Relaxed structures: ScSb

In ScSb, every Sb atom was replaced by P, As or Bi. Each began in the structure of ScSb, and the atoms and the lattice relaxed within its symmetry.

ScSb (Pm-3m), unstable to distortion according to a learned potential, relaxed in WC (GPAW):
{"group": "Pm-3m", "cell": {"a": 3.572}, "sites": [["Sb", "1b", 0.5, 0.5, 0.5], ["Sc", "1a", 0, 0, 0]]}

ScSb (Pm-3m), unstable to distortion according to a learned potential, relaxed in mBEEF (VASP):
{"group": "Pm-3m", "cell": {"a": 3.602}, "sites": [["Sb", "1b", 0.5, 0.5, 0.5], ["Sc", "1a", 0, 0, 0]]}

ScSb (Pm-3m), unstable to distortion according to a learned potential, relaxed in rSCAN (GPAW):
{"group": "Pm-3m", "cell": {"a": 3.618}, "sites": [["Sb", "1b", 0.5, 0.5, 0.5], ["Sc", "1a", 0, 0, 0]]}

ScP (Pm-3m), unstable to distortion according to a learned potential, relaxed in r2SCAN (VASP):
{"group": "Pm-3m", "cell": {"a": 3.279}, "sites": [["P", "1b", 0.5, 0.5, 0.5], ["Sc", "1a", 0, 0, 0]]}

ScP (Pm-3m), unstable to distortion according to a learned potential, relaxed in PBEsol (ABINIT):
{"group": "Pm-3m", "cell": {"a": 3.235}, "sites": [["P", "1b", 0.5, 0.5, 0.5], ["Sc", "1a", 0, 0, 0]]}

ScP (Pm-3m), unstable to distortion according to a learned potential, relaxed in WC (GPAW):
{"group": "Pm-3m", "cell": {"a": 3.239}, "sites": [["P", "1b", 0.5, 0.5, 0.5], ["Sc", "1a", 0, 0, 0]]}

ScP (Pm-3m), unstable to distortion according to a learned potential, relaxed in mBEEF (VASP):
{"group": "Pm-3m", "cell": {"a": 3.278}, "sites": [["P", "1b", 0.5, 0.5, 0.5], ["Sc", "1a", 0, 0, 0]]}

ScP (Pm-3m), unstable to distortion according to a learned potential, relaxed in rSCAN (GPAW):
{"group": "Pm-3m", "cell": {"a": 3.27}, "sites": [["P", "1b", 0.5, 0.5, 0.5], ["Sc", "1a", 0, 0, 0]]}

ScAs (Pm-3m), unstable to distortion according to a learned potential, relaxed in r2SCAN (VASP):
{"group": "Pm-3m", "cell": {"a": 3.385}, "sites": [["As", "1b", 0.5, 0.5, 0.5], ["Sc", "1a", 0, 0, 0]]}

ScAs (Pm-3m), unstable to distortion according to a learned potential, relaxed in PBEsol (ABINIT):
{"group": "Pm-3m", "cell": {"a": 3.344}, "sites": [["As", "1b", 0.5, 0.5, 0.5], ["Sc", "1a", 0, 0, 0]]}

ScAs (Pm-3m), unstable to distortion according to a learned potential, relaxed in WC (GPAW):
{"group": "Pm-3m", "cell": {"a": 3.348}, "sites": [["As", "1b", 0.5, 0.5, 0.5], ["Sc", "1a", 0, 0, 0]]}

ScAs (Pm-3m), unstable to distortion according to a learned potential, relaxed in mBEEF (VASP):
{"group": "Pm-3m", "cell": {"a": 3.372}, "sites": [["As", "1b", 0.5, 0.5, 0.5], ["Sc", "1a", 0, 0, 0]]}

ScAs (Pm-3m), unstable to distortion according to a learned potential, relaxed in rSCAN (GPAW):
{"group": "Pm-3m", "cell": {"a": 3.379}, "sites": [["As", "1b", 0.5, 0.5, 0.5], ["Sc", "1a", 0, 0, 0]]}

ScBi (Pm-3m), unstable to distortion according to a learned potential, relaxed in r2SCAN (VASP):
{"group": "Pm-3m", "cell": {"a": 3.716}, "sites": [["Bi", "1b", 0.5, 0.5, 0.5], ["Sc", "1a", 0, 0, 0]]}

ScBi (Pm-3m), unstable to distortion according to a learned potential, relaxed in PBEsol (ABINIT):
{"group": "Pm-3m", "cell": {"a": 3.669}, "sites": [["Bi", "1b", 0.5, 0.5, 0.5], ["Sc", "1a", 0, 0, 0]]}

ScBi (Pm-3m), unstable to distortion according to a learned potential, relaxed in WC (GPAW):
{"group": "Pm-3m", "cell": {"a": 3.669}, "sites": [["Bi", "1b", 0.5, 0.5, 0.5], ["Sc", "1a", 0, 0, 0]]}

ScBi (Pm-3m), unstable to distortion according to a learned potential, relaxed in mBEEF (VASP):
{"group": "Pm-3m", "cell": {"a": 3.693}, "sites": [["Bi", "1b", 0.5, 0.5, 0.5], ["Sc", "1a", 0, 0, 0]]}

ScBi (Pm-3m), unstable to distortion according to a learned potential, relaxed in rSCAN (GPAW):
{"group": "Pm-3m", "cell": {"a": 3.714}, "sites": [["Bi", "1b", 0.5, 0.5, 0.5], ["Sc", "1a", 0, 0, 0]]}

ScAs (Pm-3m), held on the lattice of ScSb, relaxed in r2SCAN (VASP):
{"group": "Pm-3m", "cell": {"a": 3.625}, "sites": [["As", "1b", 0.5, 0.5, 0.5], ["Sc", "1a", 0, 0, 0]]}

ScAs (Pm-3m), held on the lattice of ScSb, relaxed in PBEsol (ABINIT):
{"group": "Pm-3m", "cell": {"a": 3.573}, "sites": [["As", "1b", 0.5, 0.5, 0.5], ["Sc", "1a", 0, 0, 0]]}

ScAs (Pm-3m), held on the lattice of ScSb, relaxed in WC (GPAW):
{"group": "Pm-3m", "cell": {"a": 3.572}, "sites": [["As", "1b", 0.5, 0.5, 0.5], ["Sc", "1a", 0, 0, 0]]}

ScAs (Pm-3m), held on the lattice of ScSb, relaxed in mBEEF (VASP):
{"group": "Pm-3m", "cell": {"a": 3.602}, "sites": [["As", "1b", 0.5, 0.5, 0.5], ["Sc", "1a", 0, 0, 0]]}

ScAs (Pm-3m), held on the lattice of ScSb, relaxed in rSCAN (GPAW):
{"group": "Pm-3m", "cell": {"a": 3.618}, "sites": [["As", "1b", 0.5, 0.5, 0.5], ["Sc", "1a", 0, 0, 0]]}
